Computed properties of CGe4Si7 (Cm)

CGe4Si7 was built from SnGe4Si7 (Cm; itself made from Si by substitution) by replacing Sn by C.

We optimised the atoms and lattice with plane-wave r2SCAN, keeping the symmetry. For comparison we relaxed it with PBEsol and the machine-learned potential SevenNet-0.

Computing times, on virtual CPUs of a shared Intel Xeon (Granite Rapids) server
Method | k-points | One run
r2SCAN | 9×9×4 | 2.4 min on 4 CPUs
PBEsol | 9×9×4 | 2.1 min on 2 CPUs
SevenNet-0 | n/a | under 1 s on 1 CPU
One run is the wall time to compute the 12-atom cell from scratch, at fixed geometry with those k-points, plus any analysis of its bands, orbitals and charges, which differs between methods.

The formation energy's elemental references include diamond-cubic C. The hardness isn't simulated, but is estimated as 0.151 times the shear modulus, by Teter's empirical rule. In tests on known covalent crystals, that was typically within 20% of the measured hardness, and at times 50% off. It leaves out the hardening of real samples by alloying, dopants and other defects. The density of states is a broadened average over interpolated bands, and can be 20% or more from the value at the Fermi level itself.

The crystal is monoclinic (Cm). Its primitive cell in extended XYZ format, in Å:
12
Lattice="0 -3.7496 0 -7.027 1.8748 0.0153 2.5051 0 -8.6847" pbc="T T T"
Si -4.342 0 -2.731
Si -5.589 -1.875 -3.195
Si -2.333 0 -3.981
Si 1.075 0 -5.459
Si -3.678 -1.875 -6.348
Si -3.629 0 -7.775
Si -0.828 -1.875 -0.716
Ge -0.687 0 -2.171
Ge -0.337 -1.875 -5.927
Ge -0.411 -1.875 -8.327
Ge -4.144 0 -0.381
C -2.227 -1.875 -5.008

Property | r2SCAN | PBEsol | SevenNet-0
Formation energy (eV/atom) | 0.187 | 0.179 | 0.163
Volume per atom (Å³) | 19.06 | 18.91 | 19.42
Bulk modulus (GPa) | 95 | 92 | 76
Vickers hardness estimate (GPa) | 10.0 | 8.6 | 4.8
Density of states within 0.4 eV of E_F (states/eV per atom) | 0.07 | 0.11 | n/a

It has no band gap in r2SCAN, and the states at the Fermi level are mainly Si p and Ge p.

At 0 K, PBEsol finds no imaginary vibration at the zone centre. In r2SCAN it is unstable against its elements.